Relaxed structures: CoNi

Films of CoNi with (11-20) faces were cut to different thicknesses. Each has the bulk's composition, and bare surfaces. The in-plane lattice was held at the bulk's, and all atoms relaxed.

The (11-20) surface of CoNi (P-6m2), 8.6 Å film, spin-polarized, relaxed in PBEsol (Quantum ESPRESSO):
14
Lattice="3.9884 0 0 0 4.2484 0 0 0 20.3494" pbc="T T F"
Ni 1.994 0.729 6.572
Co 0 2.091 6.598
Ni 1.994 2.86 7.692
Co 0 4.231 7.682
Co 0 2.128 8.944
Ni 1.994 0.709 8.956
Ni 1.994 2.829 10.175
Co 0 4.244 10.175
Ni 1.994 0.709 11.394
Co 0 2.128 11.405
Ni 1.994 2.86 12.657
Co 0 4.231 12.667
Ni 1.994 0.729 13.778
Co 0 2.091 13.751
